Computed properties of Au3NbSeS2Te (Cm)

Au3NbSeS2Te was modelled from Cu3NbSe3Te (R3m) by replacing Cu by Au, then replacing 66.7% of the Se by S in an ordered pattern.

HSE06: hybrid DFT (our DFT code), gave the structure
r2SCAN: meta-GGA DFT (our DFT code), relaxed for itself
PET-OMat-S+D3(BJ): machine-learned potential, relaxed for itself

Computing times, on virtual CPUs of a shared AMD EPYC server
Method | k-points | One run
HSE06 (our DFT code) | 4×4×4 | 2.2 min on 2 CPUs
r2SCAN (our DFT code) | 4×4×4 | 81 s on 1 CPU
revTPSS (VASP) | 4×4×4 | not given
HISS (our DFT code) | 3×3×3 | 1.7 min on 1 CPU
PET-OMat-S+D3(BJ) | n/a | under 1 s on 1 CPU
PBEsol+DMFT (w2dynamics) | 6×6×6 | not given
One run is the wall time to compute the 8-atom cell from scratch, at fixed geometry with those k-points, plus any analysis of its bands, orbitals and charges, which differs between methods. Semilocal runs correct the energies, forces and stresses of HISS (our DFT code) for a coarse k-mesh, and a single run's time leaves them out. DMFT's k-points and times are for primitive cells, which can have fewer atoms, and one run covers its bands and all the iterations of its loop.

Spin-orbit coupling is left out of the properties listed below, though the crystal holds Te. The formation energy's elemental references include the S8 molecule.

{"space_group": "Cm (No. 8)", "abc_angstrom": [8.317, 8.828, 6.06], "angles": [90, 92.2, 90], "sites": [["Au", "4b", 0.4181, 0.2441, 0.1652], ["Au", "2a", 0.171, 0, 0.6611], ["S", "4b", 0.162, 0.2141, 0.9409], ["Se", "2a", 0.923, 0, 0.3904], ["Nb", "2a", 0.1648, 0, 0.1639], ["Te", "2a", 0.4403, 0, 0.4316]]}

Property | HSE06 | r2SCAN | PET-OMat-S+D3(BJ)
Band gap (eV) | 1.38 | 0.88 | n/a
Formation energy (eV/atom) | −0.422 | −0.396 | −0.250
Volume per atom (Å³) | 27.79 | 27.36 | 26.43
Bulk modulus (GPa) | n/a | n/a | 35
Harmonic-mean electron mass (m_e) | n/a | 0.270 | n/a
Harmonic-mean hole mass (m_e) | n/a | 0.44 | n/a

In HSE06 the gap is indirect. WC in the program Quantum ESPRESSO disagrees on the band gap, giving 0.51 eV. Dynamical mean-field theory (PBEsol+DMFT in w2dynamics; U = 3 eV and J = 0.48 eV on Nb d; a static U of 3 eV on S p and 3 eV on Se p and 2 eV on Te p) describes the paramagnet at 600 K. Such results depend on U and J, and a gap is typically 0.6 eV off. The paramagnet is an insulator, whose states are 3% Nb d just below the gap and 49% just above. It has a gap of about 0.8 eV and no large unscreened d moment.

At 0 K, HSE06 finds no imaginary vibration at the zone centre, though PET-OMat-S+D3(BJ) finds a vibration that is very soft or unstable.